Ti2RhZn (Fm-3m)

This crystal was derived from Sc2RhZn (Fm-3m) by replacing Sc by Ti.

Method
r2SCAN: meta-GGA DFT (our DFT code), gave the structure
HSE06: hybrid DFT (our DFT code), relaxed for itself
PBEsol: plane-wave DFT (our DFT code), relaxed for itself
RPA@r2SCAN: random-phase approximation (VASP), at the r2SCAN geometry

Computing times, on virtual CPUs of a shared AMD EPYC server
Method | k-points | One run
r2SCAN (our DFT code) | 11×11×11 | 24 s on 1 CPU
r2SCAN (VASP) | 11×11×11 | not given
PBEsol (our DFT code) | 11×11×11 | 19 s on 1 CPU
LAK (VASP) | 11×11×11 | not given
HSE06 (our DFT code) | 9×9×9 | 29 s on 4 CPUs
RPA@r2SCAN (VASP) | n/a | not given
PBEsol+DMFT (w2dynamics) | 16×16×16 | not given
One run is the wall time to compute the 4-atom cell from scratch, at fixed geometry with those k-points, plus any analysis of its bands, orbitals and charges, which differs between methods. The RPA's time for a cell covers about twenty starts of its program, on the primitive cell and several k-meshes, which count as one run. DMFT's k-points and times are for primitive cells, which can have fewer atoms, and one run covers its bands and all the iterations of its loop.

A machine-learned potential finds that this structure, once disturbed, distorts and gains at least 42 meV per atom. The RPA's numerical error is about 5 meV per atom in a crystal with a clear gap and 15 in one without, or at times three times that, so it doesn't resolve smaller differences. HSE06 tends to make a metal's bands too wide and its moments too large, so a GGA is often nearer to measurement. The density of states is a broadened average over interpolated bands, and can be 20% or more from the value at the Fermi level itself.

Structure
The crystal is cubic (Fm-3m). Its primitive cell in extended XYZ format, in Å:
4
Lattice="0 3.1113 3.1113 3.1113 0 3.1113 3.1113 3.1113 0" pbc="T T T"
Ti 1.556 1.556 1.556
Ti 4.667 4.667 4.667
Zn 3.111 3.111 3.111
Rh 0 0 0

Properties
Property | r2SCAN | HSE06 | PBEsol | RPA@r2SCAN
Formation energy (eV/atom) | −0.452 | −0.450 | −0.419 | −0.412
Volume per atom (Å³) | 15.06 | 15.02 | 14.76 | n/a
Bulk modulus (GPa) | n/a | 165 | 164 | n/a
Density of states at E_F (states/eV per atom) | 1.01 | 0.81 | 1.07 | n/a
Shear modulus (GPa) | n/a | n/a | 30 | n/a
Debye temperature from elasticity (K) | n/a | n/a | 275 | n/a

It has no band gap in r2SCAN, and the states at the Fermi level are mainly Ti d. It has none in HSE06 either. Dynamical mean-field theory (PBEsol+DMFT in w2dynamics; U = 4.5 eV and J = 0.67 eV on Rh d; U = 3.7 eV and J = 0.57 eV on Ti d) describes the paramagnet at 600 K. Such results depend on U and J. The paramagnet is a Fermi liquid. It has a mass enhancement of 1.3 and no large unscreened d moment.

Stability
At 0 K, PBEsol finds no imaginary vibration at the zone centre, though the machine-learned potential PET-OMAD-S finds it unstable, with imaginary vibration in a supercell of 32 atoms (down to 30i cm⁻¹).